Relaxed structures: SrIrGaO6

Films of SrIrGaO6 with (11-20) faces were cut to different thicknesses. Each has the bulk's composition, and bare surfaces. The in-plane lattice was held at the bulk's, and all atoms relaxed.

SrIrGaO6 (P312), relaxed in PBEsol:
{"group": "P312", "cell": {"a": 5.144, "c": 5.324}, "sites": [["Ga", "1d", "1/3", "2/3", 0.5], ["Ir", "1f", "2/3", "1/3", 0.5], ["O", "6l", 0.38, 0.0121, 0.6989], ["Sr", "1a", 0, 0, 0]]}

The (11-20) surface of SrIrGaO6 (P312), 5.1 Å film, relaxed in r2SCAN:
18
Lattice="5.3551 0 0 0 8.9121 0 0 0 17.5895" pbc="T T F"
O 3.095 6.957 5.634
O 3.163 3.058 7.144
Ir 2.891 7.44 7.227
O 1.676 8.842 7.427
O 4.056 8.874 7.58
Ga 2.841 1.471 7.836
O 1.57 6.373 8.016
Sr 5.138 3.977 8.067
O 3.98 6.481 8.423
O 1.375 2.025 9.166
Sr 0.217 8.433 9.523
O 3.785 1.916 9.573
Ga 2.514 5.927 9.754
O 1.299 4.418 10.01
O 3.679 4.386 10.162
Ir 2.464 2.984 10.362
O 2.192 7.514 10.445
O 2.26 2.501 11.955

The (11-20) surface of SrIrGaO6 (P312), 5.1 Å film, relaxed in PBEsol:
18
Lattice="5.3238 0 0 0 8.9103 0 0 0 17.5895" pbc="T T F"
O 3.074 6.933 5.643
O 3.162 3.078 7.147
Ir 2.871 7.434 7.239
O 1.658 8.839 7.413
O 4.046 8.869 7.552
Ga 2.832 1.475 7.814
O 1.546 6.375 8.033
Sr 5.101 3.971 8.108
O 3.965 6.489 8.44
O 1.359 2.034 9.149
Sr 0.222 8.427 9.481
O 3.777 1.919 9.556
Ga 2.492 5.93 9.776
O 1.278 4.414 10.037
O 3.666 4.384 10.176
Ir 2.453 2.979 10.351
O 2.161 7.533 10.442
O 2.25 2.478 11.947

The (11-20) surface of SrIrGaO6 (P312), 7.7 Å film, relaxed in r2SCAN:
27
Lattice="5.3551 0 0 0 8.9121 0 0 0 20.1617" pbc="T T F"
O 2.504 6.715 6.047
O 4.283 2.848 6.763
O 4.264 8.644 7.324
Ir 2.817 7.499 7.506
Ga 3.462 1.51 7.555
O 1.956 0.197 7.729
Sr 0.159 4.37 8.014
O 2.1 2.804 8.316
O 3.963 6.583 8.656
O 1.58 6.812 8.784
O 3.936 1.515 9.441
O 3.914 4.315 9.886
Ir 2.678 2.823 10.081
Ga 2.678 5.808 10.081
Sr 0 8.517 10.081
O 1.441 4.315 10.275
O 1.42 1.515 10.721
O 3.775 6.812 11.378
O 1.393 6.583 11.505
O 3.255 2.804 11.845
Sr 5.196 4.37 12.148
O 3.4 0.197 12.433
Ga 1.893 1.51 12.607
Ir 2.538 7.499 12.656
O 1.091 8.644 12.838
O 1.072 2.848 13.399
O 2.851 6.715 14.115

The (11-20) surface of SrIrGaO6 (P312), 7.7 Å film, relaxed in PBEsol:
27
Lattice="5.3238 0 0 0 8.9103 0 0 0 20.1617" pbc="T T F"
O 2.525 6.72 6.045
O 4.3 2.863 6.773
O 4.263 8.65 7.347
Ga 3.457 1.525 7.549
Ir 2.817 7.502 7.519
O 1.947 0.194 7.739
Sr 0.182 4.366 8.037
O 2.093 2.809 8.301
O 3.952 6.592 8.683
O 1.559 6.795 8.764
O 3.928 1.515 9.463
O 3.899 4.294 9.87
Ir 2.662 2.804 10.081
Ga 2.662 5.794 10.081
Sr 0 8.497 10.081
O 1.424 4.294 10.292
O 1.395 1.515 10.699
O 3.765 6.795 11.397
O 1.371 6.592 11.478
O 3.231 2.809 11.861
Sr 5.142 4.366 12.125
O 3.377 0.194 12.423
Ga 1.867 1.525 12.613
Ir 2.507 7.502 12.643
O 1.061 8.65 12.815
O 1.024 2.863 13.389
O 2.798 6.72 14.116

The (11-20) surface of SrIrGaO6 (P312), 10.3 Å film, relaxed in r2SCAN:
36
Lattice="5.3551 0 0 0 8.9121 0 0 0 22.7339" pbc="T T F"
O 3.242 6.786 5.894
O 3.761 3.023 6.981
Ir 3.057 7.476 7.419
O 4.263 8.898 7.516
O 1.881 8.888 7.602
Ga 3.1 1.558 7.733
Sr 0.097 4.373 8.017
O 1.749 6.394 8.277
O 1.563 2.506 8.635
O 4.1 6.766 8.784
O 3.659 1.567 9.605
O 3.621 4.172 9.562
Ga 2.685 5.848 9.949
Sr 0.142 8.812 9.882
Ir 2.466 2.886 10.264
O 1.363 4.482 10.499
O 2 7.455 10.768
O 1.402 1.688 11.249
O 3.953 6.144 11.485
O 3.355 2.999 11.966
O 3.992 0.026 12.235
Ir 2.889 7.342 12.47
Ga 2.67 1.392 12.785
Sr 5.213 4.356 12.852
O 1.696 6.023 13.129
O 1.734 8.628 13.172
O 1.256 2.31 13.95
O 3.792 6.962 14.099
O 3.606 1.938 14.457
Sr 5.258 8.829 14.717
Ga 2.255 6.014 15.001
O 3.474 4.432 15.132
O 1.092 4.442 15.218
Ir 2.298 3.02 15.315
O 1.595 7.48 15.753
O 2.113 2.33 16.84

The (11-20) surface of SrIrGaO6 (P312), 10.3 Å film, relaxed in PBEsol:
36
Lattice="5.3238 0 0 0 8.9103 0 0 0 22.7339" pbc="T T F"
O 3.241 6.779 5.913
O 3.78 3.049 6.991
Ir 3.048 7.484 7.44
O 4.262 8.9 7.516
O 1.874 8.895 7.605
Ga 3.109 1.574 7.727
Sr 0.121 4.374 8.046
O 1.734 6.398 8.285
O 1.561 2.513 8.625
O 4.085 6.789 8.816
O 3.608 4.165 9.533
O 3.647 1.544 9.617
Sr 0.151 8.821 9.871
Ga 2.678 5.836 9.959
Ir 2.462 2.875 10.263
O 1.356 4.452 10.533
O 1.966 7.447 10.787
O 1.39 1.662 11.234
O 3.934 6.118 11.5
O 3.358 2.991 11.947
O 3.968 8.908 12.201
Ir 2.862 7.33 12.471
Ga 2.646 1.381 12.775
Sr 5.172 4.365 12.863
O 1.677 5.999 13.117
O 1.716 8.62 13.201
O 1.239 2.334 13.918
O 3.763 6.968 14.109
O 3.59 1.943 14.449
Sr 5.203 8.829 14.688
Ga 2.215 6.03 15.007
O 3.45 4.44 15.129
O 1.062 4.445 15.218
Ir 2.275 3.029 15.294
O 1.544 7.504 15.743
O 2.083 2.324 16.821
